Relaxed structures: Ag3Sn4

In Ag3Sn4, one Ag atom in 15 (10-fold site) was replaced by Zn or Au. All runs used one cell of 35 atoms, in which the atoms and the lattice relaxed.

Ag3Sn4 (P-1), relaxed in r2SCAN:
{"group": "P-1", "cell": {"a": 4.446, "b": 5.846, "c": 6.985, "alpha": 106.74, "beta": 108.28, "gamma": 90.26}, "sites": [["Ag", "1a", 0, 0, 0], ["Ag", "2i", 0.2142, 0.3363, 0.4292], ["Sn", "2i", 0.1764, 0.8182, 0.3499], ["Sn", "2i", 0.4381, 0.677, 0.8791]]}

Ag3Sn4 (P-1), relaxed in PBEsol:
{"group": "P-1", "cell": {"a": 4.406, "b": 5.807, "c": 6.896, "alpha": 107.08, "beta": 108.32, "gamma": 90.27}, "sites": [["Ag", "1a", 0, 0, 0], ["Ag", "2i", 0.2153, 0.3332, 0.4314], ["Sn", "2i", 0.1746, 0.812, 0.3459], ["Sn", "2i", 0.4377, 0.6779, 0.8779]]}

Zn substituting for Ag (10-fold site) in Ag3Sn4 (P-1), 1 in 15, relaxed in r2SCAN:
35
Lattice="6.6355 6.6555 0.0019 4.7899 -6.6554 5.5772 8.4735 -2.2104 -5.5571" pbc="T T T"
Ag 8.506 -2.208 -5.5
Sn 12.45 -0.043 -4.558
Zn 10.625 -2.211 -3.664
Sn 8.658 0.032 -3.738
Ag 10.717 2.192 -3.698
Sn 15.296 2.214 -3.729
Ag 11.034 -4.364 -1.901
Ag 11.051 -0.067 -1.92
Ag 11.034 4.421 -1.867
Sn 13.092 -2.216 -1.807
Sn 6.423 0.002 -1.784
Sn 13.049 2.212 -1.774
Sn 9.263 -2.209 -0.985
Sn 2.669 -0.003 -0.96
Sn 15.93 0.02 -0.991
Sn 9.298 2.192 -1.015
Ag 13.261 -4.424 0.004
Ag 6.619 -2.226 0.021
Ag 13.262 -0.011 0.012
Ag 6.64 2.237 -0.005
Sn 10.604 -4.428 1.007
Sn 3.974 -2.173 1.027
Sn 17.242 -2.228 1.022
Sn 10.609 0.017 0.997
Sn 6.83 -4.447 1.815
Sn 13.47 -2.224 1.821
Sn 6.847 0.015 1.79
Ag 8.86 -6.664 1.892
Ag 8.862 -2.201 1.891
Ag 8.879 2.246 1.878
Ag 9.2 -4.429 3.691
Ag 9.232 0.024 3.709
Sn 4.591 -4.443 3.788
Sn 11.227 -2.197 3.789
Sn 7.455 -2.196 4.559

Zn substituting for Ag (10-fold site) in Ag3Sn4 (P-1), 1 in 15, relaxed in PBEsol:
35
Lattice="6.5474 6.5795 -0.0326 4.7024 -6.5845 5.5019 8.4031 -2.1983 -5.5683" pbc="T T T"
Ag 8.443 -2.197 -5.508
Sn 12.342 -0.047 -4.565
Sn 8.572 0.022 -3.77
Ag 10.619 2.158 -3.753
Sn 15.125 2.164 -3.797
Zn 10.547 -2.198 -3.722
Ag 10.888 -4.335 -1.934
Sn 12.931 -2.197 -1.869
Ag 10.899 -0.069 -1.947
Ag 10.888 4.364 -1.901
Sn 6.342 -0.005 -1.807
Sn 12.882 2.175 -1.835
Sn 9.136 -2.196 -1.068
Sn 15.717 -0.001 -1.117
Sn 9.173 2.161 -1.092
Sn 2.627 -0.01 -1.023
Ag 13.098 -4.382 -0.08
Ag 13.094 -0.019 -0.064
Ag 6.539 -2.21 -0.02
Ag 6.558 2.203 -0.046
Sn 17.044 -2.217 0.946
Sn 10.487 -4.385 0.971
Sn 3.939 -2.15 1.024
Sn 10.487 0.009 0.968
Sn 13.302 -2.209 1.724
Sn 6.766 0.009 1.737
Ag 8.769 -6.597 1.795
Sn 6.744 -4.405 1.76
Ag 8.764 -2.184 1.803
Ag 8.778 2.218 1.794
Ag 9.046 -4.388 3.625
Ag 9.074 0.015 3.648
Sn 4.505 -4.393 3.738
Sn 11.06 -2.177 3.697
Sn 7.318 -2.181 4.442

Au substituting for Ag (10-fold site) in Ag3Sn4 (P-1), 1 in 15, relaxed in r2SCAN:
35
Lattice="6.6386 6.6685 0.035 4.8042 -6.6527 5.6173 8.4319 -2.1982 -5.5268" pbc="T T T"
Sn 12.4 0.008 -4.47
Au 10.707 -2.2 -3.67
Sn 8.687 -0.004 -3.722
Sn 15.317 2.295 -3.677
Ag 10.686 2.24 -3.633
Ag 11.014 -4.432 -1.775
Sn 6.417 0.015 -1.766
Ag 11.012 0.037 -1.779
Ag 11.016 4.472 -1.803
Sn 13.023 -2.207 -1.733
Sn 13.055 2.251 -1.714
Sn 9.268 -2.204 -0.971
Sn 2.618 0.014 -1.015
Sn 9.26 2.246 -0.965
Sn 15.902 0.037 -0.917
Ag 6.613 -2.189 0.048
Ag 13.252 -4.427 0.087
Ag 13.254 0.004 0.078
Ag 6.619 2.24 0.053
Sn 3.958 -2.215 1.049
Sn 10.606 -4.41 1.1
Sn 17.222 -2.192 1.125
Sn 10.603 0.019 1.09
Sn 6.852 -4.427 1.819
Sn 6.844 0.02 1.848
Ag 8.865 -6.639 1.923
Ag 8.851 -2.211 1.939
Sn 13.465 -2.207 1.896
Ag 8.858 2.239 1.926
Sn 4.608 -4.434 3.781
Ag 9.182 -4.432 3.789
Sn 11.212 -2.217 3.839
Ag 9.192 0.017 3.756
Sn 7.461 -2.208 4.626
Ag 11.414 0.02 5.622

Au substituting for Ag (10-fold site) in Ag3Sn4 (P-1), 1 in 15, relaxed in PBEsol:
35
Lattice="6.5592 6.6156 0.0001 4.7141 -6.5964 5.5428 8.3546 -2.1753 -5.5175" pbc="T T T"
Sn 12.291 0.028 -4.462
Au 10.612 -2.174 -3.704
Sn 8.596 0.009 -3.738
Ag 10.586 2.227 -3.672
Sn 15.148 2.267 -3.731
Ag 10.862 -4.386 -1.804
Sn 12.863 -2.178 -1.773
Sn 6.334 0.015 -1.777
Ag 10.863 0.041 -1.807
Sn 12.889 2.234 -1.765
Ag 10.875 4.437 -1.829
Sn 2.583 0.014 -1.054
Sn 9.145 -2.178 -1.035
Sn 15.692 0.045 -1.023
Sn 9.141 2.234 -1.035
Ag 13.082 -4.379 0.021
Ag 6.534 -2.175 0.013
Ag 13.089 0.018 0.013
Ag 6.541 2.218 0.014
Sn 10.481 -4.372 1.067
Sn 3.926 -2.205 1.05
Sn 17.021 -2.171 1.065
Sn 10.482 0.015 1.059
Ag 8.762 -6.582 1.847
Sn 6.762 -4.386 1.777
Sn 13.296 -2.177 1.805
Sn 6.76 0.02 1.792
Ag 8.764 2.218 1.849
Ag 8.751 -2.188 1.862
Sn 4.515 -4.395 3.741
Ag 9.034 -4.39 3.719
Ag 9.043 0.018 3.697
Sn 11.047 -2.19 3.76
Sn 7.326 -2.188 4.507
Ag 11.253 0.023 5.523
